Relaxed structures: BaEr2CoO5

In BaEr2CoO5, every Co atom was replaced by Mn, Fe or Cu. Each began in the structure of BaEr2CoO5, and the atoms and the lattice relaxed within its symmetry.

BaEr2MnO5 (Immm), spin-polarized, unstable to distortion according to a learned potential, relaxed in r2SCAN:
{"group": "Immm", "cell": {"a": 3.786, "b": 5.784, "c": 11.476}, "sites": [["Ba", "2a", 0, 0, 0], ["Er", "4j", 0, 0.5, 0.2067], ["Mn", "2c", 0, 0, 0.5], ["O", "2d", 0, 0.5, 0], ["O", "8l", 0, 0.2408, 0.3511]]}

BaEr2CuO5 (Immm), spin-polarized, relaxed in r2SCAN:
{"group": "Immm", "cell": {"a": 3.652, "b": 5.738, "c": 11.596}, "sites": [["Ba", "2a", 0, 0, 0], ["Cu", "2c", 0, 0, 0.5], ["Er", "4j", 0, 0.5, 0.2027], ["O", "2d", 0, 0.5, 0], ["O", "8l", 0, 0.2437, 0.348]]}
